Relaxed structures: SrCaO4

Films of SrCaO4 with (010) faces were cut to different thicknesses. Each has the bulk's composition, and bare surfaces. Indices refer to the conventional cell of the ordered crystal (C2/m). The in-plane lattice was held at the bulk's, and all atoms relaxed.

SrCaO4 (C2/m), relaxed in HSE06:
{"group": "C2/m", "cell": {"a": 5.977, "b": 4.771, "c": 5.871, "beta": 93.01}, "sites": [["Ca", "2d", 0, 0.5, 0.5], ["O", "4i", 0.0769, 0.5, 0.9065], ["O", "4i", 0.0973, 0, 0.429], ["Sr", "2a", 0, 0, 0]]}

SrCaO4 (C2/m), relaxed in PBEsol:
{"group": "C2/m", "cell": {"a": 6.064, "b": 4.744, "c": 5.647, "beta": 92.31}, "sites": [["Ca", "2d", 0, 0.5, 0.5], ["O", "4i", 0.0852, 0.5, 0.9094], ["O", "4i", 0.1072, 0, 0.4428], ["Sr", "2a", 0, 0, 0]]}

SrCaO4 (C2/m), relaxed in r2SCAN+D4 (doubtful: it relaxed to a cell whose proportions differ from the given one's by over 8%):
{"group": "C2/m", "cell": {"a": 6.164, "b": 4.768, "c": 5.552, "beta": 92.59}, "sites": [["Ca", "2d", 0, 0.5, 0.5], ["O", "4i", 0.0884, 0.5, 0.9125], ["O", "4i", 0.1113, 0, 0.4545], ["Sr", "2a", 0, 0, 0]]}

The (010) surface of SrCaO4 (C2/m), 4.7 Å film, relaxed in HSE06:
12
Lattice="5.869 -0.0276 0 -0.2855 5.9713 0 0 0 15.3717" pbc="T T F"
O 5.286 0.42 6.544
O 3.219 2.374 6.458
Sr -0.143 2.986 6.494
O 2.364 3.57 6.458
O 0.297 5.524 6.544
Ca 2.934 -0.014 6.734
Ca 2.792 2.972 8.638
O 0.44 2.538 8.828
O 5.143 3.406 8.828
Sr 0 0 8.877
O 2.507 0.585 8.914
O 3.076 5.359 8.914

The (010) surface of SrCaO4 (C2/m), 4.7 Å film, relaxed in PBEsol:
12
Lattice="5.6473 0 0 -0.2445 6.0585 0 0 0 15.3717" pbc="T T F"
O 3.032 2.367 6.458
Sr -0.122 3.029 6.497
O 2.371 3.691 6.458
O 5.102 0.502 6.557
O 0.301 5.556 6.557
Ca 2.824 0 6.744
Ca 2.701 3.029 8.627
O 0.423 2.527 8.814
O 4.979 3.532 8.814
Sr 0 0 8.875
O 2.493 0.662 8.913
O 2.909 5.397 8.913

The (010) surface of SrCaO4 (C2/m), 4.7 Å film, relaxed in r2SCAN:
12
Lattice="5.5954 -0.0182 0 -0.2617 6.1553 0 0 0 15.3717" pbc="T T F"
O 2.944 2.378 6.454
Sr -0.131 3.078 6.479
O 2.39 3.759 6.454
O 5.067 0.508 6.551
O 0.267 5.629 6.551
Ca 2.798 -0.009 6.73
Ca 2.667 3.069 8.642
O 0.398 2.552 8.821
O 4.936 3.586 8.821
Sr 0 0 8.893
O 2.521 0.682 8.918
O 2.813 5.456 8.918

The (010) surface of SrCaO4 (C2/m), 4.7 Å film, relaxed in r2SCAN+D4:
12
Lattice="5.5538 -0.0168 0 -0.2582 6.1594 0 0 0 15.3717" pbc="T T F"
O 2.907 2.373 6.454
Sr -0.129 3.08 6.477
O 2.389 3.77 6.454
O 5.033 0.518 6.551
O 0.263 5.624 6.551
Ca 2.777 -0.008 6.728
Ca 2.648 3.071 8.644
O 0.392 2.545 8.821
O 4.904 3.598 8.821
Sr 0 0 8.895
O 2.518 0.69 8.918
O 2.778 5.453 8.918

The (010) surface of SrCaO4 (C2/m), 7.1 Å film, relaxed in HSE06:
18
Lattice="5.869 -0.0276 0 -0.2855 5.9713 0 0 0 17.7434" pbc="T T F"
O 5.289 0.426 6.451
Sr -0.143 2.986 6.491
O 0.294 5.518 6.451
O 3.232 2.383 6.567
O 2.352 3.561 6.567
Ca 2.934 -0.014 6.663
Sr 0 0 8.872
O 2.467 0.55 8.872
O 0.411 2.506 8.872
Ca 2.792 2.972 8.872
O 5.173 3.438 8.872
O 3.116 5.394 8.872
Ca 2.934 -0.014 11.08
O 3.232 2.383 11.176
O 2.352 3.561 11.176
O 5.289 0.426 11.292
Sr -0.143 2.986 11.253
O 0.294 5.518 11.292

The (010) surface of SrCaO4 (C2/m), 7.1 Å film, relaxed in PBEsol:
18
Lattice="5.6473 0 0 -0.2445 6.0585 0 0 0 17.7434" pbc="T T F"
O 5.109 0.513 6.468
Sr -0.122 3.029 6.507
O 0.294 5.546 6.468
O 3.046 2.374 6.577
O 2.357 3.684 6.577
Ca 2.824 0 6.675
Sr 0 0 8.872
O 2.448 0.635 8.872
O 0.396 2.502 8.872
Ca 2.701 3.029 8.872
O 5.007 3.557 8.872
O 2.955 5.424 8.872
Ca 2.824 0 11.068
O 3.046 2.374 11.167
Sr -0.122 3.029 11.236
O 2.357 3.684 11.167
O 5.109 0.513 11.276
O 0.294 5.546 11.276

The (010) surface of SrCaO4 (C2/m), 7.1 Å film, relaxed in r2SCAN:
18
Lattice="5.5954 -0.0182 0 -0.2617 6.1553 0 0 0 17.7434" pbc="T T F"
O 5.074 0.518 6.454
Sr -0.131 3.078 6.485
O 0.259 5.619 6.454
O 2.957 2.383 6.56
O 2.376 3.754 6.56
Ca 2.798 -0.009 6.657
Sr 0 0 8.872
O 2.471 0.656 8.872
O 0.373 2.53 8.872
Ca 2.667 3.069 8.872
O 4.961 3.607 8.872
O 2.863 5.481 8.872
Ca 2.798 -0.009 11.087
O 2.957 2.383 11.184
O 2.376 3.754 11.184
O 5.074 0.518 11.29
Sr -0.131 3.078 11.259
O 0.259 5.619 11.29

The (010) surface of SrCaO4 (C2/m), 7.1 Å film, relaxed in r2SCAN+D4:
18
Lattice="5.5538 -0.0168 0 -0.2582 6.1594 0 0 0 17.7434" pbc="T T F"
O 5.041 0.529 6.455
Sr -0.129 3.08 6.485
O 0.255 5.614 6.455
O 2.92 2.378 6.561
O 2.376 3.765 6.561
Ca 2.777 -0.008 6.656
Sr 0 0 8.872
O 2.466 0.665 8.872
O 0.368 2.525 8.872
Ca 2.648 3.071 8.872
O 4.928 3.618 8.872
O 2.83 5.477 8.872
Ca 2.777 -0.008 11.087
O 2.92 2.378 11.183
O 2.376 3.765 11.183
O 5.041 0.529 11.288
Sr -0.129 3.08 11.258
O 0.255 5.614 11.288

The (010) surface of SrCaO4 (C2/m), 9.5 Å film, relaxed in HSE06:
24
Lattice="5.869 -0.0276 0 -0.2855 5.9713 0 0 0 20.1151" pbc="T T F"
O 5.283 0.417 6.452
Sr -0.143 2.986 6.461
O 0.301 5.526 6.452
O 3.219 2.374 6.558
O 2.364 3.57 6.558
Ca 2.934 -0.014 6.714
Sr 0 0 8.847
O 0.414 2.509 8.819
Ca 2.792 2.972 8.826
O 5.169 3.435 8.819
O 2.47 0.553 8.93
O 3.114 5.391 8.93
O 3.256 2.405 11.185
O 2.327 3.538 11.185
Ca 2.934 -0.014 11.289
O 5.312 0.449 11.296
Sr -0.143 2.986 11.268
O 0.271 5.494 11.296
Ca 2.792 2.972 13.401
O 2.507 0.584 13.557
O 3.076 5.359 13.557
Sr 0 0 13.654
O 0.444 2.541 13.663
O 5.14 3.403 13.663

The (010) surface of SrCaO4 (C2/m), 9.5 Å film, relaxed in PBEsol:
24
Lattice="5.6473 0 0 -0.2445 6.0585 0 0 0 20.1151" pbc="T T F"
O 5.1 0.503 6.475
Sr -0.122 3.029 6.482
O 0.303 5.556 6.475
O 3.035 2.369 6.574
O 2.368 3.689 6.574
Ca 2.824 0 6.735
O 0.397 2.501 8.823
Ca 2.701 3.029 8.828
O 5.006 3.557 8.823
Sr 0 0 8.856
O 2.449 0.636 8.938
O 2.953 5.422 8.938
O 3.076 2.393 11.177
O 2.327 3.665 11.177
Ca 2.824 0 11.287
O 5.128 0.528 11.292
Sr -0.122 3.029 11.259
O 0.275 5.53 11.292
Ca 2.701 3.029 13.38
O 2.49 0.66 13.541
O 2.913 5.398 13.541
Sr 0 0 13.633
O 0.425 2.527 13.64
O 4.977 3.532 13.64

The (010) surface of SrCaO4 (C2/m), 9.5 Å film, relaxed in r2SCAN:
24
Lattice="5.5954 -0.0182 0 -0.2617 6.1553 0 0 0 20.1151" pbc="T T F"
O 5.065 0.509 6.453
Sr -0.131 3.078 6.451
O 0.268 5.628 6.453
O 2.948 2.38 6.551
O 2.386 3.758 6.551
Ca 2.798 -0.009 6.706
O 0.373 2.529 8.817
Ca 2.667 3.069 8.825
O 4.961 3.608 8.817
Sr 0 0 8.853
O 2.474 0.658 8.928
O 2.86 5.479 8.928
O 2.991 2.401 11.187
O 2.343 3.736 11.187
Ca 2.798 -0.009 11.291
O 5.092 0.53 11.298
Sr -0.131 3.078 11.262
O 0.242 5.607 11.298
Ca 2.667 3.069 13.409
O 2.517 0.68 13.564
O 2.817 5.457 13.564
Sr 0 0 13.664
O 0.399 2.55 13.662
O 4.934 3.587 13.662

The (010) surface of SrCaO4 (C2/m), 9.5 Å film, relaxed in r2SCAN+D4:
24
Lattice="5.5538 -0.0168 0 -0.2582 6.1594 0 0 0 20.1151" pbc="T T F"
O 5.032 0.52 6.457
Sr -0.129 3.08 6.454
O 0.264 5.623 6.457
O 2.912 2.375 6.553
O 2.384 3.768 6.553
Ca 2.777 -0.008 6.707
O 0.368 2.524 8.819
Ca 2.648 3.071 8.827
O 4.928 3.619 8.819
Sr 0 0 8.856
O 2.47 0.668 8.93
O 2.826 5.475 8.93
O 2.955 2.395 11.185
O 2.341 3.747 11.185
Ca 2.777 -0.008 11.288
O 5.057 0.539 11.296
Sr -0.129 3.08 11.259
O 0.238 5.603 11.296
Ca 2.648 3.071 13.408
O 2.513 0.688 13.562
O 2.782 5.454 13.562
Sr 0 0 13.661
O 0.393 2.543 13.658
O 4.903 3.599 13.658
